Relaxed structures: ScInN2

Biaxial strain was applied to ScInN2 in the (0001) plane. Positive strain is tensile. Indices refer to the conventional cell of the ordered crystal (R3m). On the cubic axes of the simpler crystal in which Sc and In aren't told apart, (0001) is of the type {111}. The atoms and the rest of the lattice relaxed, so that the only stress is the imposed one.

ScInN2 (R3m), -1.6% biaxial strain in the (0001) plane, relaxed in PBEsol (Quantum ESPRESSO):
{"group": "R3m", "cell": {"a": 3.431, "c": 17.091}, "sites": [["In", "3a", 0, 0, 0.9985], ["N", "3a", 0, 0, 0.3792], ["N", "3a", 0, 0, 0.8718], ["Sc", "3a", 0, 0, 0.5006]]}

ScInN2 (R3m), -1.6% biaxial strain in the (0001) plane, relaxed in LDA (CP2K):
{"group": "R3m", "cell": {"a": 3.41, "c": 16.963}, "sites": [["In", "3a", 0, 0, 0.0015], ["N", "3a", 0, 0, 0.1283], ["N", "3a", 0, 0, 0.6207], ["Sc", "3a", 0, 0, 0.4994]]}

ScInN2 (R3m), -0.8% biaxial strain in the (0001) plane, relaxed in PBEsol (Quantum ESPRESSO):
{"group": "R3m", "cell": {"a": 3.459, "c": 16.983}, "sites": [["In", "3a", 0, 0, 0.0011], ["N", "3a", 0, 0, 0.1287], ["N", "3a", 0, 0, 0.6212], ["Sc", "3a", 0, 0, 0.499]]}

ScInN2 (R3m), -0.8% biaxial strain in the (0001) plane, relaxed in LDA (CP2K):
{"group": "R3m", "cell": {"a": 3.438, "c": 16.853}, "sites": [["In", "3a", 0, 0, 0.001], ["N", "3a", 0, 0, 0.1289], ["N", "3a", 0, 0, 0.6211], ["Sc", "3a", 0, 0, 0.499]]}

ScInN2 (R3m), +0.8% biaxial strain in the (0001) plane, relaxed in PBEsol (Quantum ESPRESSO):
{"group": "R3m", "cell": {"a": 3.515, "c": 16.77}, "sites": [["In", "3a", 0, 0, 0.0002], ["N", "3a", 0, 0, 0.1297], ["N", "3a", 0, 0, 0.6219], ["Sc", "3a", 0, 0, 0.4982]]}

ScInN2 (R3m), +0.8% biaxial strain in the (0001) plane, relaxed in LDA (CP2K):
{"group": "R3m", "cell": {"a": 3.493, "c": 16.634}, "sites": [["In", "3a", 0, 0, 0.9999], ["N", "3a", 0, 0, 0.3782], ["N", "3a", 0, 0, 0.87], ["Sc", "3a", 0, 0, 0.5019]]}

ScInN2 (R3m), +1.6% biaxial strain in the (0001) plane, relaxed in PBEsol (Quantum ESPRESSO):
{"group": "R3m", "cell": {"a": 3.543, "c": 16.663}, "sites": [["In", "3a", 0, 0, 0.0002], ["N", "3a", 0, 0, 0.3778], ["N", "3a", 0, 0, 0.8697], ["Sc", "3a", 0, 0, 0.5022]]}

ScInN2 (R3m), +1.6% biaxial strain in the (0001) plane, relaxed in PBE (VASP):
{"group": "R3m", "cell": {"a": 3.582, "c": 16.892}, "sites": [["In", "3a", 0, 0, 0.0001], ["N", "3a", 0, 0, 0.378], ["N", "3a", 0, 0, 0.8699], ["Sc", "3a", 0, 0, 0.502]]}

ScInN2 (R3m), +1.6% biaxial strain in the (0001) plane, relaxed in LDA (CP2K):
{"group": "R3m", "cell": {"a": 3.521, "c": 16.524}, "sites": [["In", "3a", 0, 0, 0.0003], ["N", "3a", 0, 0, 0.3779], ["N", "3a", 0, 0, 0.8695], ["Sc", "3a", 0, 0, 0.5023]]}

ScInN2 (R3m), +1.6% biaxial strain in the (0001) plane, other dimensions held, relaxed in PBEsol (Quantum ESPRESSO):
{"group": "R3m", "cell": {"a": 3.543, "c": 16.876}, "sites": [["In", "3a", 0, 0, 0.9998], ["N", "3a", 0, 0, 0.3782], ["N", "3a", 0, 0, 0.8702], ["Sc", "3a", 0, 0, 0.5018]]}

ScInN2 (R3m), +1.6% biaxial strain in the (0001) plane, other dimensions held, relaxed in LDA (CP2K):
{"group": "R3m", "cell": {"a": 3.521, "c": 16.744}, "sites": [["In", "3a", 0, 0, 0.9999], ["N", "3a", 0, 0, 0.3782], ["N", "3a", 0, 0, 0.87], ["Sc", "3a", 0, 0, 0.5018]]}
